Relaxed structures: TiRuO4

A uniaxial stress strained TiRuO4 along [001]. Positive strain is tensile. The atoms and the rest of the lattice relaxed, so that the only stress is the imposed one.

TiRuO4 (P-421m), -1% uniaxial strain along [001], relaxed in PBE:
{"group": "P-42_1m", "cell": {"a": 4.682, "c": 5.82}, "sites": [["O", "4e", 0.2036, 0.7036, 0.6259], ["O", "4e", 0.2062, 0.7062, 0.1295], ["Ru", "2c", 0, 0.5, 0.8829], ["Ti", "2c", 0, 0.5, 0.3841]]}

TiRuO4 (P-421m), -0.5% uniaxial strain along [001], relaxed in PBE:
{"group": "P-42_1m", "cell": {"a": 4.674, "c": 5.849}, "sites": [["O", "4e", 0.2034, 0.7034, 0.6257], ["O", "4e", 0.2056, 0.7056, 0.1295], ["Ru", "2c", 0, 0.5, 0.883], ["Ti", "2c", 0, 0.5, 0.385]]}

TiRuO4 (P-421m), +0.5% uniaxial strain along [001], relaxed in PBE:
{"group": "P-42_1m", "cell": {"a": 4.656, "c": 5.908}, "sites": [["O", "4e", 0.2029, 0.7029, 0.6255], ["O", "4e", 0.2044, 0.7044, 0.1294], ["Ru", "2c", 0, 0.5, 0.8831], ["Ti", "2c", 0, 0.5, 0.3867]]}

TiRuO4 (P-421m), +1% uniaxial strain along [001], relaxed in PBE:
{"group": "P-42_1m", "cell": {"a": 4.648, "c": 5.937}, "sites": [["O", "4e", 0.2026, 0.7026, 0.6255], ["O", "4e", 0.2038, 0.7038, 0.1294], ["Ru", "2c", 0, 0.5, 0.8832], ["Ti", "2c", 0, 0.5, 0.3875]]}

TiRuO4 (P-421m), +1% uniaxial strain along [001], other dimensions held, relaxed in PBE:
{"group": "P-42_1m", "cell": {"a": 4.665, "c": 5.937}, "sites": [["O", "4e", 0.2024, 0.7024, 0.6252], ["O", "4e", 0.204, 0.704, 0.1292], ["Ru", "2c", 0, 0.5, 0.8832], ["Ti", "2c", 0, 0.5, 0.3873]]}
